Crystal record: Co3Pd2 (C2/m)

The starting structure is that of Co (Fm-3m), with 2/5 of the Co replaced by Pd in one ordered arrangement.

PBEsol: plane-wave DFT (VASP), gave the structure
SevenNet-0: machine-learned potential, relaxed for itself

Computing times, on virtual CPUs of a shared Intel Xeon server
Method | k-points | One run
PBEsol (VASP) | 11×11×9 | 3.4 min on 4 CPUs
SevenNet-0 | n/a | under 1 s on 1 CPU
One run is the wall time to compute the 5-atom cell from scratch, at fixed geometry with those k-points, plus any analysis of its bands, orbitals and charges, which differs between methods.

The density of states is a broadened average over interpolated bands, and can be 20% or more from the value at the Fermi level itself. Bulk Co3Pd2 was computed with parallel spins. At its relaxed geometry under PBEsol, the lower of two antiparallel starts ends about 95 meV per magnetic atom higher, and no other order was tried.

The crystal is monoclinic (C2/m). Its primitive cell in POSCAR format:
Co3Pd2
1.0
4.0877 -1.8277 0.0331
4.0877 1.8277 0.0331
-4.0547 0 4.0612
Co Pd
3 2
Direct
0.7981 0.7981 0.6836
0.2019 0.2019 0.3164
0 0 0.5
0.5951 0.5951 0.889
0.4049 0.4049 0.111

At 0 K, SevenNet-0 finds no imaginary vibration in a supercell of 40 atoms. In PBEsol it is unstable against its elements.

Property | PBEsol | SevenNet-0
Formation energy (eV/atom) | 0.075 | 0.070
Spin moment per atom (μB) | 1.19 | n/a
Volume per atom (Å³) | 12.23 | 13.00
Bulk modulus (GPa) | n/a | 169
Density of states at E_F (states/eV per atom) | 0.94 | n/a

It has no band gap in PBEsol, and the states at the Fermi level are mainly Co d. The force field MEAM disagrees on the bulk modulus, giving 279 GPa.